Relaxed structures from a DFT study of Ni on Ga's site in GaP (F-43m)

They can include metastable forms and reference structures, such as a clean host or a free molecule. Learned potentials proposed many of the starting structures, and made any amorphous part.

A periodic cell (Ga26NiP27, charge +1, net moment 2 μB), relaxed in DD-RSH-CAM:
54
Lattice="-8.178 0 8.178 0 8.178 8.178 -8.178 8.178 0" pbc="T T T"
Ga -2.733 0.048 2.733
Ga -5.457 2.753 2.722
Ga -8.191 5.463 2.743
P -4.089 4.092 4.089
P -6.814 6.817 4.087
P -9.533 9.549 4.092
Ga -5.445 0.048 5.445
Ga -8.201 2.719 5.485
Ga -2.722 2.754 5.455
Ga -10.896 5.464 5.461
Ga -5.454 5.471 5.453
Ga -8.175 8.19 5.451
P -6.816 4.081 6.815
P -9.536 6.819 6.82
P -4.088 6.816 6.814
P -12.263 9.549 6.822
P -6.814 9.545 6.815
P -9.537 12.277 6.818
Ga -10.872 2.719 8.158
Ga -5.482 2.722 8.198
Ga -13.614 5.463 8.168
Ga -8.178 5.459 8.178
Ga -2.741 5.464 8.188
Ga -10.905 8.19 8.181
Ga -5.451 8.19 8.175
Ga -8.178 10.919 8.178
Ni -8.174 16.246 8.18
P -9.539 4.081 9.541
P -12.268 6.817 9.542
P -6.818 6.818 9.538
P -15.036 9.488 9.497
P -9.54 9.545 9.542
P -4.092 9.549 9.534
P -12.282 12.247 9.543
P -6.819 12.277 9.538
P -9.593 14.956 9.594
Ga -8.155 2.722 10.873
Ga -10.903 5.471 10.902
Ga -5.458 5.465 10.897
Ga -13.65 8.22 10.885
Ga -8.181 8.189 10.905
Ga -10.91 10.912 10.913
P -9.541 6.816 12.269
P -12.265 9.522 12.269
P -6.822 9.548 12.264
P -14.99 12.247 12.252
P -9.541 12.247 12.284
P -12.266 14.983 12.268
Ga -8.166 5.464 13.614
Ga -13.621 10.912 13.624
Ga -10.882 8.22 13.652
P -14.939 14.955 14.94
P -9.495 9.486 15.04
P -12.249 12.247 14.994

A periodic cell (Ga26NiP27, net moment 1 μB), relaxed in DD-RSH-CAM:
54
Lattice="-8.178 0 8.178 0 8.178 8.178 -8.178 8.178 0" pbc="T T T"
Ga -2.7 0.007 2.702
Ga -2.719 5.441 2.722
P -4.089 4.076 4.09
P -6.806 6.803 4.087
P -9.532 9.534 4.089
Ga -8.169 8.173 5.448
Ga -5.477 0.008 5.478
Ga -5.457 5.442 5.46
Ga -10.904 5.464 5.451
Ga -10.9 10.903 5.455
P -6.818 4.064 6.82
P -9.536 6.814 6.82
P -4.085 6.804 6.81
P -12.267 9.534 6.823
P -6.813 9.537 6.815
P -9.54 12.265 6.816
Ni -8.188 0.1 8.169
Ga -8.177 5.444 8.178
Ga -10.908 8.174 8.187
Ga -5.448 8.173 8.171
Ga -13.634 10.896 8.209
Ga -8.176 10.909 8.179
Ga -10.886 13.651 8.192
P -9.534 4.066 9.538
P -12.267 6.802 9.549
P -6.818 6.814 9.539
P -9.54 9.538 9.542
P -4.087 9.534 9.534
P -12.264 12.272 9.541
P -6.814 12.266 9.543
P -9.508 14.998 9.514
P -14.966 9.517 9.569
Ga -5.449 5.465 10.906
Ga -13.619 8.19 10.914
Ga -8.185 8.175 10.909
Ga -16.323 10.897 10.899
Ga -10.905 10.91 10.906
Ga -5.454 10.902 10.901
Ga -8.191 13.649 10.891
P -9.545 6.802 12.27
P -12.267 9.541 12.267
P -6.821 9.536 12.269
P -14.993 12.272 12.27
P -9.54 12.273 12.264
P -12.266 15.006 12.268
Ga -10.915 8.188 13.617
Ga -13.628 10.912 13.629
Ga -8.208 10.902 13.631
Ga -16.339 13.65 13.647
P -9.58 9.537 14.953
P -12.269 12.274 14.994
P -15.019 14.998 15.027
Ga -10.902 10.902 16.329
Ga -13.644 13.648 16.345
